Crystal record: MgAg2GeSSe3 (Cm)

MgAg2GeSSe3 was derived from MgAg2SiSSe3 (Cm) by replacing Si by Ge.

Method
The geometry is from HSE06 (our DFT code, 420 eV cutoff) under symmetry constraints. Values from r2SCAN (our DFT code) and the machine-learned potential MACE-MPA-0 follow a separate relaxation.

Computing times, on virtual CPUs of a shared Intel Xeon server
Method | k-points | One run
HSE06 (our DFT code) | 5×5×5 | 2.8 min on 4 CPUs
HSE06 (VASP) | 3×3×3 | not given
r2SCAN (our DFT code) | 5×5×5 | 3 min on 1 CPU
HLE17 (VASP) | 5×5×5 | not given
MS2 (VASP) | 5×5×5 | not given
M06-2X (VASP) | 3×3×3 | not given
MACE-MPA-0 | n/a | under 1 s on 1 CPU
One run is the wall time to compute the 8-atom cell from scratch, at fixed geometry with those k-points, plus any analysis of its bands, orbitals and charges, which differs between methods. Semilocal runs correct the energies, forces and stresses of HSE06 (VASP) for a coarse k-mesh, and a single run's time leaves them out.

The formation energy's elemental references include the S8 molecule.

Structure
The crystal is monoclinic (Cm). Its primitive cell in extended XYZ format, in Å:
8
Lattice="4.0479 -4.0987 -0.0022 4.0479 4.0987 -0.0022 -4.0143 0 6.0672" pbc="T T T"
Mg 2 0 2.915
Ge 6.131 0 2.948
S -0.139 0 1.641
Se 4.229 0 1.523
Se 2.062 -2.182 4.345
Se 2.062 2.182 4.345
Ag 0.038 -2.169 6.061
Ag 0.038 2.169 6.061

Properties
Property | HSE06 | r2SCAN | MACE-MPA-0
Band gap (eV) | 1.32 | 0.73 | n/a
Formation energy (eV/atom) | −0.573 | −0.559 | −0.471
Volume per atom (Å³) | 25.16 | 24.94 | 25.85
Bulk modulus (GPa) | n/a | n/a | 45
Harmonic-mean electron mass (m_e) | n/a | 0.145 | n/a
Harmonic-mean hole mass (m_e) | n/a | 0.34 | n/a

In HSE06 the gap is direct; the valence edge is mainly Se p and Ag d. M06-2X typically makes a semiconductor's gap 2.3 eV too wide. The hybrid M06-2X in the program VASP disagrees on the band gap, giving 3.91 eV. BLYP in the program VASP disagrees on the band gap, giving 0.05 eV.

Stability
At 0 K, PBEsol in our DFT code finds no imaginary vibration at the zone centre.